Relaxed structures: Cu6InO8

In Cu6InO8, one In atom in 4 was replaced by Cd or Pb. All runs used one cell of 60 atoms, in which the atoms and the lattice relaxed.

Cu6InO8 (Fm-3m), relaxed in r2SCAN+rVV10:
{"group": "Fm-3m", "cell": {"a": 9.104}, "sites": [["Cu", "24d", 0, 0.25, 0.25], ["In", "4a", 0, 0, 0], ["O", "32f", 0.143, 0.143, 0.143]]}

Cu6InO8 (Fm-3m), relaxed in HSE06:
{"group": "Fm-3m", "cell": {"a": 9.148}, "sites": [["Cu", "24d", 0, 0.25, 0.25], ["In", "4a", 0, 0, 0], ["O", "32f", 0.1429, 0.1429, 0.1429]]}

Cd substituting for In in Cu6InO8 (Fm-3m), 1 in 4, relaxed in r2SCAN:
{"group": "Pm-3m", "cell": {"a": 9.132}, "sites": [["Cd", "1a", 0, 0, 0], ["Cu", "12i", 0, 0.25, 0.25], ["Cu", "12j", 0.2497, 0.2497, 0.5], ["In", "3c", 0, 0.5, 0.5], ["O", "8g", 0.1466, 0.1466, 0.1466], ["O", "24m", 0.1428, 0.3573, 0.3573]]}

Cd substituting for In in Cu6InO8 (Fm-3m), 1 in 4, relaxed in PBEsol:
{"group": "Pm-3m", "cell": {"a": 9.12}, "sites": [["Cd", "1a", 0, 0, 0], ["Cu", "12i", 0, 0.2501, 0.2501], ["Cu", "12j", 0.2498, 0.2498, 0.5], ["In", "3c", 0, 0.5, 0.5], ["O", "8g", 0.1459, 0.1459, 0.1459], ["O", "24m", 0.1428, 0.3572, 0.3572]]}

Cd substituting for In in Cu6InO8 (Fm-3m), 1 in 4, relaxed in r2SCAN+rVV10:
{"group": "Pm-3m", "cell": {"a": 9.106}, "sites": [["Cd", "1a", 0, 0, 0], ["Cu", "12i", 0, 0.25, 0.25], ["Cu", "12j", 0.2497, 0.2497, 0.5], ["In", "3c", 0, 0.5, 0.5], ["O", "8g", 0.1465, 0.1465, 0.1465], ["O", "24m", 0.1428, 0.3572, 0.3572]]}

Cd substituting for In in Cu6InO8 (Fm-3m), 1 in 4, relaxed in HSE06:
{"group": "Pm-3m", "cell": {"a": 9.15}, "sites": [["Cd", "1a", 0, 0, 0], ["Cu", "12i", 0, 0.25, 0.25], ["Cu", "12j", 0.2494, 0.2494, 0.5], ["In", "3c", 0, 0.5, 0.5], ["O", "8g", 0.147, 0.147, 0.147], ["O", "24m", 0.1425, 0.3573, 0.3573]]}

Pb substituting for In in Cu6InO8 (Fm-3m), 1 in 4, relaxed in r2SCAN:
{"group": "Pm-3m", "cell": {"a": 9.154}, "sites": [["Cu", "12i", 0, 0.2512, 0.2512], ["Cu", "12j", 0.2509, 0.2509, 0.5], ["In", "3c", 0, 0.5, 0.5], ["O", "8g", 0.1445, 0.1445, 0.1445], ["O", "24m", 0.1436, 0.3576, 0.3576], ["Pb", "1a", 0, 0, 0]]}

Pb substituting for In in Cu6InO8 (Fm-3m), 1 in 4, relaxed in PBEsol:
{"group": "Pm-3m", "cell": {"a": 9.142}, "sites": [["Cu", "12i", 0, 0.2511, 0.2511], ["Cu", "12j", 0.2508, 0.2508, 0.5], ["In", "3c", 0, 0.5, 0.5], ["O", "8g", 0.1449, 0.1449, 0.1449], ["O", "24m", 0.1436, 0.3576, 0.3576], ["Pb", "1a", 0, 0, 0]]}

Pb substituting for In in Cu6InO8 (Fm-3m), 1 in 4, relaxed in r2SCAN+rVV10:
{"group": "Pm-3m", "cell": {"a": 9.127}, "sites": [["Cu", "12i", 0, 0.2512, 0.2512], ["Cu", "12j", 0.2509, 0.2509, 0.5], ["In", "3c", 0, 0.5, 0.5], ["O", "8g", 0.1445, 0.1445, 0.1445], ["O", "24m", 0.1436, 0.3576, 0.3576], ["Pb", "1a", 0, 0, 0]]}

Pb substituting for In in Cu6InO8 (Fm-3m), 1 in 4, relaxed in HSE06:
{"group": "Pm-3m", "cell": {"a": 9.17}, "sites": [["Cu", "12i", 0, 0.2511, 0.2511], ["Cu", "12j", 0.2512, 0.2512, 0.5], ["In", "3c", 0, 0.5, 0.5], ["O", "8g", 0.1433, 0.1433, 0.1433], ["O", "24m", 0.1438, 0.3578, 0.3578], ["Pb", "1a", 0, 0, 0]]}
